Relaxed structures: Ti2Mn4Al3

One point defect at a time was put into Ti2Mn4Al3: Ti-on-Al antisite (next to 8 Mn and 6 Ti); Ti vacancy. The perfect cell has 36 atoms. Its lattice was held, and the atoms relaxed.

Ti2Mn4Al3 (P-3m1), spin-polarized, relaxed in r2SCAN (doubtful):
{"group": "P-3m1", "cell": {"a": 4.206, "c": 7.705}, "sites": [["Al", "1a", 0, 0, 0], ["Al", "2d", "1/3", "2/3", 0.4284], ["Mn", "2c", 0, 0, 0.353], ["Mn", "2d", "1/3", "2/3", 0.1019], ["Ti", "2d", "1/3", "2/3", 0.7779]]}

A neutral Ti-on-Al antisite (next to 8 Mn and 6 Ti) in Ti2Mn4Al3 (P-3m1), 36-atom cell, spin-polarized, relaxed in PBEsol:
{"group": "P-3m1", "cell": {"a": 8.344, "c": 7.6}, "sites": [["Al", "2d", "1/3", "2/3", 0.433], ["Al", "3e", 0, 0.5, 0], ["Al", "6i", 0.1665, 0.333, 0.5743], ["Mn", "2c", 0, 0, 0.3455], ["Mn", "2d", "1/3", "2/3", 0.1078], ["Mn", "6i", 0.0002, 0.5001, 0.3536], ["Mn", "6i", 0.1634, 0.3267, 0.8973], ["Ti", "1a", 0, 0, 0], ["Ti", "2d", "1/3", "2/3", 0.7873], ["Ti", "6i", 0.17, 0.3401, 0.2196]]}

A neutral Ti-on-Al antisite (next to 8 Mn and 6 Ti) in Ti2Mn4Al3 (P-3m1), 36-atom cell, spin-polarized, relaxed in r2SCAN (doubtful):
{"group": "P-3m1", "cell": {"a": 8.412, "c": 7.705}, "sites": [["Al", "2d", "1/3", "2/3", 0.5676], ["Al", "3e", 0, 0.5, 0], ["Al", "6i", 0.1672, 0.3345, 0.4273], ["Mn", "2c", 0, 0, 0.3226], ["Mn", "2d", "1/3", "2/3", 0.8951], ["Mn", "6i", 0.0003, 0.5001, 0.6472], ["Mn", "6i", 0.1644, 0.3289, 0.1048], ["Ti", "1a", 0, 0, 0], ["Ti", "2d", "1/3", "2/3", 0.2189], ["Ti", "6i", 0.1737, 0.3473, 0.7777]]}

A neutral Ti vacancy in Ti2Mn4Al3 (P-3m1), 36-atom cell, spin-polarized, relaxed in PBEsol:
{"group": "P3m1", "cell": {"a": 8.344, "c": 7.6}, "sites": [["Al", "1a", 0, 0, 0.0033], ["Al", "1b", "1/3", "2/3", 0.4279], ["Al", "1c", "2/3", "1/3", 0.5663], ["Al", "3d", 0.0076, 0.5038, 0.9919], ["Al", "3d", 0.1662, 0.3325, 0.5751], ["Al", "3d", 0.331, 0.1655, 0.4349], ["Mn", "1a", 0, 0, 0.3584], ["Mn", "1a", 0, 0, 0.653], ["Mn", "1b", "1/3", "2/3", 0.1057], ["Mn", "1c", "2/3", "1/3", 0.9134], ["Mn", "3d", 0.1658, 0.3317, 0.8955], ["Mn", "3d", 0.3511, 0.1756, 0.1131], ["Mn", "3d", 0.501, 0.0021, 0.6395], ["Mn", "3d", 0.5026, 0.0051, 0.3408], ["Ti", "1b", "1/3", "2/3", 0.7823], ["Ti", "3d", 0.166, 0.3319, 0.214], ["Ti", "3d", 0.3342, 0.1671, 0.7862]]}
